Relaxed structures: PdF3

In PdF3, a fraction x of the Pd atoms was replaced by Pt. Every composition used one cell of 12 atoms with 3 of these sites, and the atoms and the lattice relaxed.

PdF3 (P321), relaxed in PBEsol (Quantum ESPRESSO):
{"group": "P321", "cell": {"a": 5.414, "c": 7.091}, "sites": [["F", "3f", 0, 0.6005, 0.5], ["F", "6g", 0.0985, 0.3334, 0.1775], ["Pd", "1a", 0, 0, 0], ["Pd", "2d", "1/3", "2/3", 0.3393]]}

PdF3 (P321), relaxed in vdW-DF-cx (SIESTA) (doubtful: it relaxed to a cell whose proportions differ from the given one's by over 8%):
{"group": "P321", "cell": {"a": 5.026, "c": 7.412}, "sites": [["F", "3f", 0, 0.6588, 0.5], ["F", "6g", 0.0429, 0.3384, 0.1836], ["Pd", "1a", 0, 0, 0], ["Pd", "2d", "1/3", "2/3", 0.3441]]}

PdPt2F9 (P321), relaxed in vdW-DF-cx (SIESTA) (doubtful: it relaxed to a cell whose proportions differ from the given one's by over 8%):
{"group": "P321", "cell": {"a": 4.982, "c": 7.543}, "sites": [["F", "3f", 0, 0.3249, 0.5], ["F", "6g", 0.0239, 0.6768, 0.1928], ["Pd", "1a", 0, 0, 0], ["Pt", "2d", "1/3", "2/3", 0.3468]]}

PtF3 (P321), relaxed in PBEsol (Quantum ESPRESSO):
{"group": "P321", "cell": {"a": 5.479, "c": 7.249}, "sites": [["F", "3f", 0, 0.599, 0.5], ["F", "6g", 0.0996, 0.3328, 0.1787], ["Pt", "1a", 0, 0, 0], ["Pt", "2d", "1/3", "2/3", 0.3398]]}
